Relaxed structures: BiSb2GaTe6

Sheets with different numbers of (100) layers were taken from layered BiSb2GaTe6, stacked as in the bulk. Indices refer to the conventional cell of the ordered crystal (Cm). Each sheet stands free in vacuum, and its atoms and in-plane lattice relaxed.

BiSb2GaTe6 (Cm), relaxed in rVV10 (our DFT code):
{"group": "Cm", "cell": {"a": 20.954, "b": 4.395, "c": 7.45, "beta": 94.03}, "sites": [["Bi", "2a", 0.1039, 0, 0.699], ["Ga", "2a", 0.3775, 0, 0.7456], ["Sb", "2a", 0.0954, 0.5, 0.2022], ["Sb", "2a", 0.4095, 0.5, 0.2964], ["Te", "2a", 0.0074, 0, 0.0219], ["Te", "2a", 0.1836, 0.5, 0.9088], ["Te", "2a", 0.1868, 0, 0.3826], ["Te", "2a", 0.3124, 0.5, 0.6034], ["Te", "2a", 0.3347, 0, 0.0883], ["Te", "2a", 0.4887, 0, 0.5518]]}

BiSb2GaTe6 (Cm), relaxed in r2SCAN+D3(BJ) (our DFT code):
{"group": "Cm", "cell": {"a": 21.244, "b": 4.291, "c": 7.256, "beta": 93.4}, "sites": [["Bi", "2a", 0.3991, 0.5, 0.3016], ["Ga", "2a", 0.1211, 0.5, 0.259], ["Sb", "2a", 0.0875, 0, 0.7031], ["Sb", "2a", 0.4058, 0, 0.7937], ["Te", "2a", 0.0135, 0.5, 0.4451], ["Te", "2a", 0.1593, 0.5, 0.9145], ["Te", "2a", 0.1838, 0, 0.3973], ["Te", "2a", 0.3168, 0.5, 0.6187], ["Te", "2a", 0.322, 0, 0.0929], ["Te", "2a", 0.4908, 0.5, 0.9741]]}

BiSb2GaTe6 (Cm), relaxed in r2SCAN+D3(BJ)-ATM (our DFT code):
{"group": "Cm", "cell": {"a": 21.361, "b": 4.296, "c": 7.265, "beta": 93.32}, "sites": [["Bi", "2a", 0.1003, 0, 0.6982], ["Ga", "2a", 0.3789, 0, 0.7403], ["Sb", "2a", 0.0942, 0.5, 0.2066], ["Sb", "2a", 0.4129, 0.5, 0.2966], ["Te", "2a", 0.0095, 0, 0.0269], ["Te", "2a", 0.1771, 0.5, 0.9064], ["Te", "2a", 0.1825, 0, 0.3817], ["Te", "2a", 0.3166, 0.5, 0.6026], ["Te", "2a", 0.3416, 0, 0.0853], ["Te", "2a", 0.4863, 0, 0.5554]]}

A sheet of BiSb2GaTe6 (Cm), 1 layer, relaxed in HSE06+D3 (VASP):
10
Lattice="7.1887 0 0 0 4.2674 0 0 0 20.831" pbc="T T F"
Te 4.63 0 6.466
Te 0.909 2.134 6.657
Bi 2.297 0 8.292
Sb 5.784 2.134 8.344
Te 6.962 0 10.15
Te 3.161 2.134 10.738
Sb 4.96 0 12.269
Ga 1.756 2.134 13.037
Te 6.394 2.134 13.77
Te 2.684 0 14.368

A sheet of BiSb2GaTe6 (Cm), 1 layer, relaxed in rVV10 (our DFT code):
10
Lattice="7.3602 0 0 0 4.3577 0 0 0 20.831" pbc="T T F"
Te 4.754 0 6.41
Te 0.934 2.179 6.561
Bi 2.357 0 8.23
Sb 5.954 2.179 8.33
Te 7.168 0 10.185
Te 3.234 2.179 10.71
Sb 5.071 0 12.308
Ga 1.761 2.179 13.065
Te 6.529 2.179 13.867
Te 2.718 0 14.424

A sheet of BiSb2GaTe6 (Cm), 1 layer, relaxed in r2SCAN+D3(BJ) (our DFT code):
10
Lattice="7.2094 0 0 0 4.2795 0 0 0 20.831" pbc="T T F"
Te 4.638 0 6.432
Te 0.919 2.14 6.639
Bi 2.305 0 8.291
Sb 5.797 2.14 8.322
Te 6.987 0 10.148
Te 3.157 2.14 10.749
Sb 4.975 0 12.276
Ga 1.76 2.14 13.056
Te 6.423 2.14 13.793
Te 2.69 0 14.383

A sheet of BiSb2GaTe6 (Cm), 1 layer, relaxed in r2SCAN+D3(BJ)-ATM (our DFT code):
10
Lattice="7.2181 0 0 0 4.2836 0 0 0 20.831" pbc="T T F"
Te 4.643 0 6.435
Te 0.92 2.142 6.64
Bi 2.308 0 8.291
Sb 5.806 2.142 8.322
Te 6.995 0 10.147
Te 3.162 2.142 10.75
Sb 4.982 0 12.276
Ga 1.762 2.142 13.057
Te 6.431 2.142 13.791
Te 2.691 0 14.382

A sheet of BiSb2GaTe6 (Cm), 2 layers, relaxed in HSE06+D3 (VASP):
20
Lattice="7.2081 0 0 0 4.273 0 0 0 31.2892" pbc="T T F"
Te 4.596 0 6.403
Te 0.857 2.137 6.563
Bi 2.248 0 8.199
Sb 5.76 2.137 8.266
Te 6.939 0 10.08
Te 3.134 2.137 10.606
Sb 4.911 0 12.162
Ga 1.679 2.137 12.894
Te 6.337 2.137 13.667
Te 2.602 0 14.229
Te 4.019 2.137 17.067
Te 0.232 0 17.205
Bi 1.64 2.137 18.83
Sb 5.165 0 18.952
Te 6.35 2.137 20.735
Te 2.517 0 21.282
Sb 4.309 2.137 22.822
Ga 1.096 0 23.576
Te 5.751 0 24.317
Te 2.02 2.137 24.909

A sheet of BiSb2GaTe6 (Cm), 2 layers, relaxed in rVV10 (our DFT code):
20
Lattice="7.4004 0 0 0 4.3757 0 0 0 31.2892" pbc="T T F"
Te 4.781 0 6.428
Te 0.922 2.188 6.532
Bi 2.35 0 8.195
Sb 5.989 2.188 8.326
Te 7.208 0 10.193
Te 3.268 2.188 10.616
Sb 5.06 0 12.253
Ga 1.687 2.188 12.948
Te 6.487 2.188 13.84
Te 2.651 0 14.311
Te 4.118 2.188 16.947
Te 0.221 0 17.048
Bi 1.664 2.188 18.712
Sb 5.31 0 18.885
Te 6.524 2.188 20.712
Te 2.55 0 21.204
Sb 4.379 2.188 22.807
Ga 1.055 0 23.548
Te 5.853 0 24.35
Te 2.006 2.188 24.907

A sheet of BiSb2GaTe6 (Cm), 2 layers, relaxed in r2SCAN+D3(BJ) (our DFT code):
20
Lattice="7.232 0 0 0 4.2853 0 0 0 31.2892" pbc="T T F"
Te 4.615 0 6.37
Te 0.869 2.143 6.54
Bi 2.262 0 8.187
Sb 5.783 2.143 8.248
Te 6.976 0 10.079
Te 3.142 2.143 10.608
Sb 4.93 0 12.165
Ga 1.676 2.143 12.896
Te 6.364 2.143 13.696
Te 2.605 0 14.223
Te 4.031 2.143 17.047
Te 0.23 0 17.188
Bi 1.642 2.143 18.825
Sb 5.178 0 18.948
Te 6.378 2.143 20.745
Te 2.512 0 21.295
Sb 4.318 2.143 22.835
Ga 1.093 0 23.596
Te 5.775 0 24.345
Te 2.018 2.143 24.926

A sheet of BiSb2GaTe6 (Cm), 2 layers, relaxed in r2SCAN+D3(BJ)-ATM (our DFT code):
20
Lattice="7.2431 0 0 0 4.2898 0 0 0 31.2892" pbc="T T F"
Te 4.612 0 6.347
Te 0.865 2.145 6.518
Bi 2.259 0 8.165
Sb 5.786 2.145 8.222
Te 6.978 0 10.051
Te 3.14 2.145 10.588
Sb 4.937 0 12.143
Ga 1.68 2.145 12.881
Te 6.375 2.145 13.67
Te 2.607 0 14.207
Te 4.036 2.145 17.067
Te 0.235 0 17.211
Bi 1.649 2.145 18.849
Sb 5.19 0 18.966
Te 6.388 2.145 20.764
Te 2.522 0 21.32
Sb 4.332 2.145 22.858
Ga 1.102 0 23.621
Te 5.793 0 24.365
Te 2.026 2.145 24.949

A sheet of BiSb2GaTe6 (Cm), 3 layers, relaxed in HSE06+D3 (VASP):
30
Lattice="7.2145 0 0 0 4.2757 0 0 0 41.7474" pbc="T T F"
Te 4.596 0 6.359
Te 0.855 2.138 6.516
Bi 2.246 0 8.15
Sb 5.763 2.138 8.219
Te 6.942 0 10.032
Te 3.133 2.138 10.554
Sb 4.912 0 12.108
Ga 1.673 2.138 12.837
Te 6.338 2.138 13.611
Te 2.593 0 14.17
Te 3.978 2.138 17.002
Te 0.179 0 17.107
Bi 1.584 2.138 18.734
Sb 5.127 0 18.876
Te 6.312 2.138 20.668
Te 2.478 0 21.146
Sb 4.238 2.138 22.714
Ga 0.995 0 23.427
Te 5.663 0 24.22
Te 1.919 2.138 24.762
Te 3.321 0 27.586
Te 6.747 2.138 27.719
Bi 0.94 0 29.344
Sb 4.471 2.138 29.466
Te 5.654 0 31.248
Te 1.821 2.138 31.79
Sb 3.611 0 33.333
Ga 0.392 2.138 34.08
Te 5.053 2.138 34.824
Te 1.314 0 35.414

A sheet of BiSb2GaTe6 (Cm), 3 layers, relaxed in rVV10 (our DFT code):
30
Lattice="7.4159 0 0 0 4.3825 0 0 0 41.7474" pbc="T T F"
Te 4.79 0 6.431
Te 0.929 2.191 6.535
Bi 2.359 0 8.198
Sb 6.006 2.191 8.322
Te 7.224 0 10.187
Te 3.277 2.191 10.614
Sb 5.077 0 12.246
Ga 1.698 2.191 12.947
Te 6.508 2.191 13.826
Te 2.663 0 14.307
Te 4.126 2.191 16.95
Te 0.207 0 17.011
Bi 1.65 2.191 18.675
Sb 5.321 0 18.872
Te 6.537 2.191 20.718
Te 2.57 0 21.103
Sb 4.346 2.191 22.753
Ga 0.968 0 23.424
Te 5.78 0 24.332
Te 1.926 2.191 24.792
Te 3.389 0 27.422
Te 6.905 2.191 27.519
Bi 0.931 0 29.185
Sb 4.589 2.191 29.352
Te 5.801 0 31.179
Te 1.823 2.191 31.667
Sb 3.654 0 33.271
Ga 0.321 2.191 34.007
Te 5.131 2.191 34.808
Te 1.268 0 35.365

A sheet of BiSb2GaTe6 (Cm), 3 layers, relaxed in r2SCAN+D3(BJ) (our DFT code):
30
Lattice="7.2446 0 0 0 4.2898 0 0 0 41.7474" pbc="T T F"
Te 4.631 0 6.354
Te 0.876 2.145 6.514
Bi 2.273 0 8.159
Sb 5.805 2.145 8.228
Te 7 0 10.056
Te 3.157 2.145 10.568
Sb 4.945 0 12.128
Ga 1.682 2.145 12.855
Te 6.379 2.145 13.653
Te 2.605 0 14.182
Te 3.999 2.145 16.99
Te 0.178 0 17.088
Bi 1.59 2.145 18.726
Sb 5.152 0 18.875
Te 6.353 2.145 20.682
Te 2.487 0 21.143
Sb 4.253 2.145 22.721
Ga 0.988 0 23.421
Te 5.689 0 24.246
Te 1.908 2.145 24.753
Te 3.324 0 27.553
Te 6.761 2.145 27.685
Bi 0.93 0 29.322
Sb 4.478 2.145 29.447
Te 5.677 0 31.243
Te 1.807 2.145 31.782
Sb 3.611 0 33.324
Ga 0.378 2.145 34.079
Te 5.071 2.145 34.829
Te 1.299 0 35.408

A sheet of BiSb2GaTe6 (Cm), 3 layers, relaxed in r2SCAN+D3(BJ)-ATM (our DFT code):
30
Lattice="7.2509 0 0 0 4.2928 0 0 0 41.7474" pbc="T T F"
Te 4.59 0 6.247
Te 0.841 2.146 6.416
Bi 2.236 0 8.063
Sb 5.768 2.146 8.118
Te 6.96 0 9.947
Te 3.12 2.146 10.48
Sb 4.917 0 12.035
Ga 1.657 2.146 12.774
Te 6.357 2.146 13.559
Te 2.581 0 14.101
Te 3.994 2.146 16.968
Te 0.182 0 17.085
Bi 1.596 2.146 18.724
Sb 5.153 0 18.856
Te 6.351 2.146 20.664
Te 2.487 0 21.157
Sb 4.271 2.146 22.725
Ga 1.012 0 23.445
Te 5.713 0 24.248
Te 1.932 2.146 24.776
Te 3.35 0 27.64
Te 6.799 2.146 27.78
Bi 0.96 0 29.419
Sb 4.509 2.146 29.533
Te 5.706 0 31.333
Te 1.836 2.146 31.883
Sb 3.647 0 33.422
Ga 0.412 2.146 34.183
Te 5.109 2.146 34.926
Te 1.334 0 35.51
